Relaxed structures: Ba2HgAsBi

In Ba2HgAsBi, every Hg atom was replaced by Cu, Zn, Sn or Pb. Each began in the structure of Ba2HgAsBi, and the atoms and the lattice relaxed within its symmetry.

Ba2HgAsBi (Cmc21), relaxed in r2SCAN (VASP):
{"group": "Cmc2_1", "cell": {"a": 4.839, "b": 17.576, "c": 8.492}, "sites": [["As", "4a", 0, 0.1663, 0.246], ["Ba", "4a", 0, 0.0318, 0.5009], ["Ba", "4a", 0, 0.2241, 0.8834], ["Bi", "4a", 0, 0.4223, 0.293], ["Hg", "4a", 0, 0.4078, 0.6652]]}

Ba2HgAsBi (Cmc21), relaxed in PBEsol (GPAW):
{"group": "Cmc2_1", "cell": {"a": 4.783, "b": 17.33, "c": 8.4}, "sites": [["As", "4a", 0, 0.1668, 0.2452], ["Ba", "4a", 0, 0.0325, 0.5017], ["Ba", "4a", 0, 0.2243, 0.8826], ["Bi", "4a", 0, 0.4223, 0.2941], ["Hg", "4a", 0, 0.4077, 0.6648]]}

Ba2CuAsBi (Cmc21), relaxed in PBEsol (GPAW):
{"group": "Cmc2_1", "cell": {"a": 4.19, "b": 18.495, "c": 8.32}, "sites": [["As", "4a", 0, 0.1395, 0.2373], ["Ba", "4a", 0, 0.0121, 0.5117], ["Ba", "4a", 0, 0.2615, 0.9439], ["Bi", "4a", 0, 0.3861, 0.289], ["Cu", "4a", 0, 0.3711, 0.6065]]}

Ba2ZnAsBi (Cmc21), relaxed in PBEsol (GPAW):
{"group": "Cmc2_1", "cell": {"a": 4.371, "b": 18.277, "c": 8.334}, "sites": [["As", "4a", 0, 0.1441, 0.2455], ["Ba", "4a", 0, 0.0168, 0.5126], ["Ba", "4a", 0, 0.254, 0.9337], ["Bi", "4a", 0, 0.3925, 0.2862], ["Zn", "4a", 0, 0.3761, 0.6105]]}

Ba2SnAsBi (Cmc21), relaxed in PBEsol (GPAW):
{"group": "Cmc2_1", "cell": {"a": 4.583, "b": 20.993, "c": 7.541}, "sites": [["As", "4a", 0, 0.1838, 0.2688], ["Ba", "4a", 0, 0.0408, 0.4789], ["Ba", "4a", 0, 0.2073, 0.8388], ["Bi", "4a", 0, 0.4188, 0.3127], ["Sn", "4a", 0, 0.3875, 0.6893]]}

Ba2PbAsBi (Cmc21), relaxed in PBEsol (GPAW):
{"group": "Cmc2_1", "cell": {"a": 4.779, "b": 19.719, "c": 8.016}, "sites": [["As", "4a", 0, 0.1812, 0.2575], ["Ba", "4a", 0, 0.0411, 0.4889], ["Ba", "4a", 0, 0.2121, 0.8602], ["Bi", "4a", 0, 0.4214, 0.3036], ["Pb", "4a", 0, 0.3967, 0.6783]]}

Ba2PbAsBi (Cmc21), held on the lattice of Ba2HgAsBi, relaxed in r2SCAN (VASP):
{"group": "Cmc2_1", "cell": {"a": 4.839, "b": 17.576, "c": 8.493}, "sites": [["As", "4a", 0, 0.1644, 0.2544], ["Ba", "4a", 0, 0.0285, 0.5009], ["Ba", "4a", 0, 0.2329, 0.9049], ["Bi", "4a", 0, 0.4046, 0.2755], ["Pb", "4a", 0, 0.4074, 0.6528]]}

Ba2PbAsBi (Cmc21), held on the lattice of Ba2HgAsBi, relaxed in PBEsol (GPAW):
{"group": "Cmc2_1", "cell": {"a": 4.782, "b": 17.334, "c": 8.402}, "sites": [["As", "4a", 0, 0.1648, 0.2557], ["Ba", "4a", 0, 0.0276, 0.4998], ["Ba", "4a", 0, 0.2339, 0.9075], ["Bi", "4a", 0, 0.4029, 0.273], ["Pb", "4a", 0, 0.4075, 0.6526]]}
